TaNb3Cr3 (P6mm)

TaNb3Cr3 was built from Ta4Cr3 (P6/mmm) by replacing 75% of the Ta by Nb in an ordered pattern.

Method
The geometry is from r2SCAN (our DFT code, 500 eV cutoff) under symmetry constraints. Values from the hybrid HSE06 (our DFT code), PBEsol (our DFT code) and the machine-learned potential PET-OMat-S follow a separate relaxation.

Computing times, on virtual CPUs of a shared AMD EPYC server
Method | k-points | One run
r2SCAN (our DFT code) | 8×8×7 | 46 s on 1 CPU
r2SCAN (VASP) | 8×8×7 | not given
PBEsol (our DFT code) | 8×8×7 | 24 s on 1 CPU
MS-B86bl (VASP) | 8×8×7 | not given
HSE06 (our DFT code) | 7×7×6 | 69 s on 4 CPUs
HISS (our DFT code) | 7×7×6 | 68 s on 4 CPUs
PET-OMat-S | n/a | under 1 s on 1 CPU
One run is the wall time to compute the 7-atom cell from scratch, at fixed geometry with those k-points, plus any analysis of its bands, orbitals and charges, which differs between methods.

The properties listed below are for a state with no moment on Cr. HSE06 tends to make a metal's bands too wide and its moments too large, so a GGA is often nearer to measurement. The density of states is a broadened average over interpolated bands, and can be 20% or more from the value at the Fermi level itself.

Properties
Method | Formation energy (eV/atom) | Volume per atom (Å³) | Bulk modulus (GPa) | Density of states within 0.4 eV of E_F (states/eV per atom)
r2SCAN | 0.138 | 15.43 | n/a | 0.87
HSE06 | 0.482 | 15.23 | n/a | 0.59
PBEsol | 0.026 | 15.09 | n/a | 0.97
PET-OMat-S | 0.017 | 15.62 | 211 | n/a

It has no band gap in r2SCAN, and the states at the Fermi level are mainly Cr d and Nb d. It has none in HSE06 or HISS either.

Stability
At 0 K, PET-OMat-S finds no imaginary vibration in a supercell of 56 atoms. In r2SCAN it is unstable against its elements.

Structure
The crystal is hexagonal (P6mm). Its primitive cell in extended XYZ format, in Å:
7
Lattice="4.8764 0 0 -2.4382 4.2231 0 0 0 5.2434" pbc="T T T"
Cr 2.438 0 2.627
Cr 1.219 2.112 2.627
Cr -1.219 2.112 2.627
Nb 0 2.815 5.235
Nb 2.438 1.408 5.235
Nb 0 0 1.301
Ta 0 0 3.945